Relaxed structures: Sr2In2O5

In Sr2In2O5, every O atom was replaced by S or Se. Each began in the structure of Sr2In2O5, and the atoms and the lattice relaxed within its symmetry.

Sr2In2O5 (Ima2), relaxed in r2SCAN (VASP):
{"group": "Ima2", "cell": {"a": 15.891, "b": 6.079, "c": 5.847}, "sites": [["In", "4a", 0, 0, 0.4916], ["In", "4b", 0.25, 0.5634, 0.0329], ["O", "4b", 0.25, 0.6177, 0.3908], ["O", "8c", 0.0162, 0.7441, 0.2454], ["O", "8c", 0.1385, 0.0781, 0.4484], ["Sr", "8c", 0.107, 0.025, 0.005]]}

Sr2In2O5 (Ima2), relaxed in PBEsol (VASP):
{"group": "Ima2", "cell": {"a": 15.746, "b": 6.072, "c": 5.836}, "sites": [["In", "4a", 0, 0, 0.5071], ["In", "4b", 0.25, 0.0636, 0.4677], ["O", "4b", 0.25, 0.1166, 0.1091], ["O", "8c", 0.0175, 0.2428, 0.2521], ["O", "8c", 0.1387, 0.5818, 0.0568], ["Sr", "8c", 0.1072, 0.5253, 0.4927]]}

Sr2In2S5 (Ima2), relaxed in r2SCAN (VASP):
{"group": "Ima2", "cell": {"a": 18.143, "b": 7.419, "c": 7.009}, "sites": [["In", "4a", 0, 0, 0.5092], ["In", "4b", 0.25, 0.0838, 0.4602], ["S", "4b", 0.25, 0.1057, 0.0994], ["S", "8c", 0.0233, 0.2381, 0.2537], ["S", "8c", 0.1419, 0.5848, 0.0669], ["Sr", "8c", 0.1022, 0.5371, 0.4885]]}

Sr2In2S5 (Ima2), relaxed in PBEsol (VASP):
{"group": "Ima2", "cell": {"a": 17.928, "b": 7.376, "c": 6.957}, "sites": [["In", "4a", 0, 0, 0.5082], ["In", "4b", 0.25, 0.0852, 0.4606], ["S", "4b", 0.25, 0.1027, 0.0983], ["S", "8c", 0.0239, 0.237, 0.2514], ["S", "8c", 0.1416, 0.5864, 0.0707], ["Sr", "8c", 0.1015, 0.5381, 0.4879]]}

Sr2In2Se5 (Ima2), relaxed in PBEsol (VASP):
{"group": "Ima2", "cell": {"a": 18.543, "b": 7.739, "c": 7.301}, "sites": [["In", "4a", 0, 0, 0.4919], ["In", "4b", 0.25, 0.5904, 0.0417], ["Se", "4b", 0.25, 0.5967, 0.4051], ["Se", "8c", 0.0264, 0.7352, 0.2488], ["Se", "8c", 0.1423, 0.0884, 0.4242], ["Sr", "8c", 0.0997, 0.041, 0.0141]]}
